Relaxed structures: MgPt2Ga

One point defect at a time was put into MgPt2Ga: Ga vacancy; Mg-on-Ga antisite; C interstitial. The perfect cell has 32 atoms. Its lattice was held, and the atoms relaxed.

A neutral Ga vacancy in MgPt2Ga (P63/mmc), 32-atom cell, relaxed in r2SCAN:
{"group": "P-3m1", "cell": {"a": 8.484, "c": 8.522}, "sites": [["Ga", "1b", 0, 0, 0.5], ["Ga", "3e", 0, 0.5, 0], ["Ga", "3f", 0, 0.5, 0.5], ["Mg", "2d", "1/3", "2/3", 0.2417], ["Mg", "6i", 0.1644, 0.3289, 0.751], ["Pt", "2d", "1/3", "2/3", 0.5814], ["Pt", "2d", "1/3", "2/3", 0.9049], ["Pt", "6i", 0.166, 0.3319, 0.4094], ["Pt", "6i", 0.1665, 0.333, 0.0823]]}

A neutral Ga vacancy in MgPt2Ga (P63/mmc), 32-atom cell, relaxed in PBEsol:
{"group": "P-3m1", "cell": {"a": 8.48, "c": 8.449}, "sites": [["Ga", "1b", 0, 0, 0.5], ["Ga", "3e", 0, 0.5, 0], ["Ga", "3f", 0, 0.5, 0.5], ["Mg", "2d", "1/3", "2/3", 0.2425], ["Mg", "6i", 0.1646, 0.3292, 0.7507], ["Pt", "2d", "1/3", "2/3", 0.5817], ["Pt", "2d", "1/3", "2/3", 0.9073], ["Pt", "6i", 0.1657, 0.3314, 0.0814], ["Pt", "6i", 0.1661, 0.3322, 0.4104]]}

A neutral Mg-on-Ga antisite in MgPt2Ga (P63/mmc), 32-atom cell, relaxed in r2SCAN:
{"group": "P-3m1", "cell": {"a": 8.484, "c": 8.522}, "sites": [["Ga", "1b", 0, 0, 0.5], ["Ga", "3e", 0, 0.5, 0], ["Ga", "3f", 0, 0.5, 0.5], ["Mg", "1a", 0, 0, 0], ["Mg", "2d", "1/3", "2/3", 0.251], ["Mg", "6i", 0.1662, 0.3325, 0.7511], ["Pt", "2d", "1/3", "2/3", 0.583], ["Pt", "2d", "1/3", "2/3", 0.9055], ["Pt", "6i", 0.166, 0.332, 0.4117], ["Pt", "6i", 0.1709, 0.3419, 0.0877]]}

A neutral Mg-on-Ga antisite in MgPt2Ga (P63/mmc), 32-atom cell, relaxed in PBEsol:
{"group": "P-3m1", "cell": {"a": 8.48, "c": 8.449}, "sites": [["Ga", "1b", 0, 0, 0.5], ["Ga", "3e", 0, 0.5, 0], ["Ga", "3f", 0, 0.5, 0.5], ["Mg", "1a", 0, 0, 0], ["Mg", "2d", "1/3", "2/3", 0.2507], ["Mg", "6i", 0.1662, 0.3325, 0.751], ["Pt", "2d", "1/3", "2/3", 0.5826], ["Pt", "2d", "1/3", "2/3", 0.9065], ["Pt", "6i", 0.1661, 0.3321, 0.4125], ["Pt", "6i", 0.1709, 0.3418, 0.0871]]}

A neutral C interstitial in MgPt2Ga (P63/mmc), 32-atom cell, relaxed in r2SCAN:
{"group": "P3m1", "cell": {"a": 8.484, "c": 8.522}, "sites": [["C", "1c", "2/3", "1/3", 0.6559], ["Ga", "1c", "2/3", "1/3", 0.2674], ["Ga", "1c", "2/3", "1/3", 0.9071], ["Ga", "3d", 0.1649, 0.3298, 0.0079], ["Ga", "3d", 0.1673, 0.3346, 0.5121], ["Mg", "1a", 0, 0, 0.2522], ["Mg", "1b", "1/3", "2/3", 0.7579], ["Mg", "3d", 0.0376, 0.5188, 0.2603], ["Mg", "3d", 0.3078, 0.1539, 0.7548], ["Pt", "1a", 0, 0, 0.575], ["Pt", "1a", 0, 0, 0.9328], ["Pt", "1b", "1/3", "2/3", 0.0854], ["Pt", "1b", "1/3", "2/3", 0.4557], ["Pt", "3d", 0.0096, 0.5048, 0.9144], ["Pt", "3d", 0.34, 0.17, 0.4038], ["Pt", "3d", 0.3556, 0.1778, 0.0894], ["Pt", "3d", 0.5274, 0.0548, 0.5941]]}

A neutral C interstitial in MgPt2Ga (P63/mmc), 32-atom cell, relaxed in PBEsol:
{"group": "P3m1", "cell": {"a": 8.48, "c": 8.449}, "sites": [["C", "1b", "1/3", "2/3", 0.6511], ["Ga", "1b", "1/3", "2/3", 0.2728], ["Ga", "1b", "1/3", "2/3", 0.9083], ["Ga", "3d", 0.3315, 0.1657, 0.513], ["Ga", "3d", 0.337, 0.1685, 0.0086], ["Mg", "1a", 0, 0, 0.7573], ["Mg", "1c", "2/3", "1/3", 0.2521], ["Mg", "3d", 0.1485, 0.297, 0.2594], ["Mg", "3d", 0.5121, 0.0243, 0.7549], ["Pt", "1a", 0, 0, 0.0848], ["Pt", "1a", 0, 0, 0.4531], ["Pt", "1c", "2/3", "1/3", 0.5761], ["Pt", "1c", "2/3", "1/3", 0.9321], ["Pt", "3d", 0.0054, 0.5027, 0.4051], ["Pt", "3d", 0.0224, 0.5112, 0.0891], ["Pt", "3d", 0.1622, 0.3243, 0.9145], ["Pt", "3d", 0.1942, 0.3884, 0.5928]]}
